Relaxed structures: LaCu2

Hydrostatic pressure was applied to LaCu2. The atoms and the lattice relaxed at each pressure.

LaCu2 (P6/mmm), relaxed in WC (GPAW):
{"group": "P6/mmm", "cell": {"a": 4.285, "c": 3.774}, "sites": [["Cu", "2d", "1/3", "2/3", 0.5], ["La", "1a", 0, 0, 0]]}

LaCu2 (P6/mmm), relaxed in PBEsol (SIESTA):
{"group": "P6/mmm", "cell": {"a": 4.239, "c": 3.751}, "sites": [["Cu", "2d", "1/3", "2/3", 0.5], ["La", "1a", 0, 0, 0]]}

LaCu2 (P6/mmm), at 1 GPa, relaxed in PBE (VASP):
{"group": "P6/mmm", "cell": {"a": 4.334, "c": 3.811}, "sites": [["Cu", "2d", "1/3", "2/3", 0.5], ["La", "1a", 0, 0, 0]]}

LaCu2 (P6/mmm), at 1 GPa, relaxed in WC (GPAW):
{"group": "P6/mmm", "cell": {"a": 4.274, "c": 3.742}, "sites": [["Cu", "2d", "1/3", "2/3", 0.5], ["La", "1a", 0, 0, 0]]}

LaCu2 (P6/mmm), at 1 GPa, relaxed in PBEsol (SIESTA):
{"group": "P6/mmm", "cell": {"a": 4.23, "c": 3.722}, "sites": [["Cu", "2d", "1/3", "2/3", 0.5], ["La", "1a", 0, 0, 0]]}

LaCu2 (P6/mmm), at 2 GPa, relaxed in PBE (VASP):
{"group": "P6/mmm", "cell": {"a": 4.322, "c": 3.777}, "sites": [["Cu", "2d", "1/3", "2/3", 0.5], ["La", "1a", 0, 0, 0]]}

LaCu2 (P6/mmm), at 2 GPa, relaxed in WC (GPAW):
{"group": "P6/mmm", "cell": {"a": 4.265, "c": 3.711}, "sites": [["Cu", "2d", "1/3", "2/3", 0.5], ["La", "1a", 0, 0, 0]]}

LaCu2 (P6/mmm), at 2 GPa, relaxed in PBEsol (SIESTA):
{"group": "P6/mmm", "cell": {"a": 4.223, "c": 3.689}, "sites": [["Cu", "2d", "1/3", "2/3", 0.5], ["La", "1a", 0, 0, 0]]}

LaCu2 (P6/mmm), at 3 GPa, relaxed in PBE (VASP):
{"group": "P6/mmm", "cell": {"a": 4.311, "c": 3.747}, "sites": [["Cu", "2d", "1/3", "2/3", 0.5], ["La", "1a", 0, 0, 0]]}

LaCu2 (P6/mmm), at 3 GPa, relaxed in WC (GPAW):
{"group": "P6/mmm", "cell": {"a": 4.255, "c": 3.681}, "sites": [["Cu", "2d", "1/3", "2/3", 0.5], ["La", "1a", 0, 0, 0]]}

LaCu2 (P6/mmm), at 3 GPa, relaxed in PBEsol (SIESTA):
{"group": "P6/mmm", "cell": {"a": 4.216, "c": 3.664}, "sites": [["Cu", "2d", "1/3", "2/3", 0.5], ["La", "1a", 0, 0, 0]]}
